Relaxed structures: TaNb3N4

In TaNb3N4, every N atom was replaced by C or P. Each began in the structure of TaNb3N4, and the atoms and the lattice relaxed within its symmetry.

TaNb3C4 (C2/m), held on the lattice of TaNb3N4, relaxed in PBEsol (VASP):
{"group": "C2/m", "cell": {"a": 10.267, "b": 3.085, "c": 5.395, "beta": 99.69}, "sites": [["C", "4i", 0.1243, 0.5, 0.8762], ["C", "4i", 0.1246, 0, 0.3734], ["Nb", "2d", 0, 0.5, 0.5], ["Nb", "4i", 0.2492, 0, 0.7487], ["Ta", "2a", 0, 0, 0]]}
